Relaxed structures: Zr2Sn2S5Se3

Sheets with different numbers of (100) layers were taken from layered Zr2Sn2S5Se3, stacked as in the bulk. Indices refer to the conventional cell of the ordered crystal (Pm). Each sheet stands free in vacuum, and its atoms and in-plane lattice relaxed.

A sheet of Zr2Sn2S5Se3 (Pm), 1 layer, relaxed in PBE+D3(BJ) (GPAW):
12
Lattice="7.3653 0 0 0 6.5022 0 0 0 16.1723" pbc="T T F"
S 0 1.006 6.549
Se 3.683 1.031 6.511
S 1.867 4.295 6.58
S 5.498 4.295 6.58
Zr 0 3.183 7.819
Sn 1.828 0.035 8.142
Sn 5.537 0.035 8.142
Zr 3.683 3.386 8.086
S 0 5.352 9.444
S 3.683 5.418 9.597
Se 1.804 2.238 9.673
Se 5.561 2.238 9.673

A sheet of Zr2Sn2S5Se3 (Pm), 2 layers, relaxed in PBE+D3(BJ) (GPAW):
24
Lattice="7.3661 0 0 0 6.4988 0 0 0 22.0569" pbc="T T F"
Se 3.683 1.04 6.493
S 0 1.031 6.557
S 1.86 4.305 6.563
S 5.506 4.305 6.563
Zr 0 3.216 7.831
Sn 1.829 0.046 8.13
Sn 5.537 0.046 8.13
Zr 3.683 3.392 8.057
S 0 5.376 9.45
S 3.683 5.422 9.568
Se 1.815 2.257 9.658
Se 5.551 2.257 9.658
Se 3.683 1.206 12.415
S 0 1.191 12.474
S 1.855 4.493 12.455
S 5.511 4.493 12.455
Zr 0 3.388 13.714
Zr 3.683 3.579 13.914
Sn 1.829 0.256 14.078
Sn 5.537 0.256 14.078
S 0 5.539 15.351
S 3.683 5.588 15.481
Se 1.815 2.468 15.569
Se 5.551 2.468 15.569
